Relaxed structures: GaB4N5

Biaxial strain was applied to GaB4N5 in the (10-10) plane. Positive strain is tensile. Indices refer to the conventional cell of the ordered crystal (R3m). On the cubic axes of the simpler crystal in which B and Ga aren't told apart, (10-10) is of the type {211}. The atoms and the rest of the lattice relaxed, so that the only stress is the imposed one.

GaB4N5 (R3m), -1% biaxial strain in the (10-10) plane, relaxed in r2SCAN (VASP):
{"group": "Cm", "cell": {"a": 4.668, "b": 2.658, "c": 11.096, "beta": 98.19}, "sites": [["B", "2a", 0.0926, 0.5, 0.7778], ["B", "2a", 0.1966, 0, 0.5908], ["B", "2a", 0.3007, 0.5, 0.4043], ["B", "2a", 0.4048, 0, 0.2176], ["Ga", "2a", 0.001, 0, 0.9984], ["N", "2a", 0.0467, 0.5, 0.6384], ["N", "2a", 0.1507, 0, 0.4519], ["N", "2a", 0.2549, 0.5, 0.2654], ["N", "2a", 0.36, 0, 0.0815], ["N", "2a", 0.4421, 0.5, 0.8239]]}

GaB4N5 (R3m), -1% biaxial strain in the (10-10) plane, relaxed in PBEsol (VASP):
{"group": "Cm", "cell": {"a": 4.653, "b": 2.649, "c": 11.086, "beta": 98.2}, "sites": [["B", "2a", 0.0949, 0.5, 0.782], ["B", "2a", 0.199, 0, 0.5954], ["B", "2a", 0.3031, 0.5, 0.4089], ["B", "2a", 0.4073, 0, 0.2221], ["Ga", "2a", 0.4993, 0.5, 0.002], ["N", "2a", 0.0583, 0, 0.1766], ["N", "2a", 0.14, 0.5, 0.9183], ["N", "2a", 0.2452, 0, 0.7346], ["N", "2a", 0.3494, 0.5, 0.5483], ["N", "2a", 0.4535, 0, 0.3619]]}

GaB4N5 (R3m), +1% biaxial strain in the (10-10) plane, relaxed in r2SCAN (VASP):
{"group": "Cm", "cell": {"a": 4.632, "b": 2.711, "c": 11.307, "beta": 97.73}, "sites": [["B", "2a", 0.0931, 0.5, 0.7826], ["B", "2a", 0.1979, 0, 0.596], ["B", "2a", 0.3028, 0.5, 0.4095], ["B", "2a", 0.4076, 0, 0.2226], ["Ga", "2a", 0.0019, 0, 0.001], ["N", "2a", 0.0596, 0, 0.1762], ["N", "2a", 0.1389, 0.5, 0.9181], ["N", "2a", 0.2445, 0, 0.7344], ["N", "2a", 0.3494, 0.5, 0.548], ["N", "2a", 0.4544, 0, 0.3616]]}

GaB4N5 (R3m), +1% biaxial strain in the (10-10) plane, relaxed in PBEsol (VASP):
{"group": "Cm", "cell": {"a": 4.618, "b": 2.703, "c": 11.295, "beta": 97.69}, "sites": [["B", "2a", 0.0923, 0.5, 0.7775], ["B", "2a", 0.197, 0, 0.5907], ["B", "2a", 0.302, 0.5, 0.4043], ["B", "2a", 0.4068, 0, 0.2177], ["Ga", "2a", 0.4982, 0.5, 0.9986], ["N", "2a", 0.0456, 0.5, 0.6382], ["N", "2a", 0.1506, 0, 0.4519], ["N", "2a", 0.2556, 0.5, 0.2656], ["N", "2a", 0.3614, 0, 0.0821], ["N", "2a", 0.4404, 0.5, 0.8234]]}

GaB4N5 (R3m), +2% biaxial strain in the (10-10) plane, relaxed in r2SCAN (VASP):
{"group": "Cm", "cell": {"a": 4.616, "b": 2.738, "c": 11.414, "beta": 97.53}, "sites": [["B", "2a", 0.0919, 0.5, 0.7827], ["B", "2a", 0.1972, 0, 0.5961], ["B", "2a", 0.3027, 0.5, 0.4097], ["B", "2a", 0.4079, 0, 0.2228], ["Ga", "2a", 0.0029, 0, 0.0006], ["N", "2a", 0.0606, 0, 0.1762], ["N", "2a", 0.138, 0.5, 0.918], ["N", "2a", 0.2441, 0, 0.7343], ["N", "2a", 0.3496, 0.5, 0.548], ["N", "2a", 0.4552, 0, 0.3616]]}

GaB4N5 (R3m), +2% biaxial strain in the (10-10) plane, relaxed in PBEsol (VASP):
{"group": "Cm", "cell": {"a": 4.602, "b": 2.729, "c": 11.401, "beta": 97.46}, "sites": [["B", "2a", 0.0922, 0.5, 0.7823], ["B", "2a", 0.1974, 0, 0.5958], ["B", "2a", 0.3029, 0.5, 0.4095], ["B", "2a", 0.408, 0, 0.2227], ["Ga", "2a", 0.0029, 0, 0.001], ["N", "2a", 0.0604, 0, 0.1767], ["N", "2a", 0.1378, 0.5, 0.9177], ["N", "2a", 0.244, 0, 0.7343], ["N", "2a", 0.3494, 0.5, 0.5481], ["N", "2a", 0.4549, 0, 0.3618]]}

GaB4N5 (R3m), +2% biaxial strain in the (10-10) plane, other dimensions held, relaxed in r2SCAN (VASP):
{"group": "Cm", "cell": {"a": 4.649, "b": 2.738, "c": 11.421, "beta": 97.8}, "sites": [["B", "2a", 0.0928, 0.5, 0.7772], ["B", "2a", 0.1975, 0, 0.5903], ["B", "2a", 0.3025, 0.5, 0.4039], ["B", "2a", 0.4074, 0, 0.2172], ["Ga", "2a", 0.4971, 0.5, 0.9996], ["N", "2a", 0.0453, 0.5, 0.6384], ["N", "2a", 0.1504, 0, 0.452], ["N", "2a", 0.2554, 0.5, 0.2656], ["N", "2a", 0.3612, 0, 0.0819], ["N", "2a", 0.4403, 0.5, 0.8239]]}

GaB4N5 (R3m), +2% biaxial strain in the (10-10) plane, other dimensions held, relaxed in PBEsol (VASP):
{"group": "Cm", "cell": {"a": 4.635, "b": 2.729, "c": 11.41, "beta": 97.78}, "sites": [["B", "2a", 0.0929, 0.5, 0.7773], ["B", "2a", 0.1974, 0, 0.5905], ["B", "2a", 0.3023, 0.5, 0.4041], ["B", "2a", 0.407, 0, 0.2176], ["Ga", "2a", 0.4969, 0.5, 0.9992], ["N", "2a", 0.0456, 0.5, 0.6382], ["N", "2a", 0.1505, 0, 0.4519], ["N", "2a", 0.2553, 0.5, 0.2656], ["N", "2a", 0.3613, 0, 0.0821], ["N", "2a", 0.4407, 0.5, 0.8234]]}
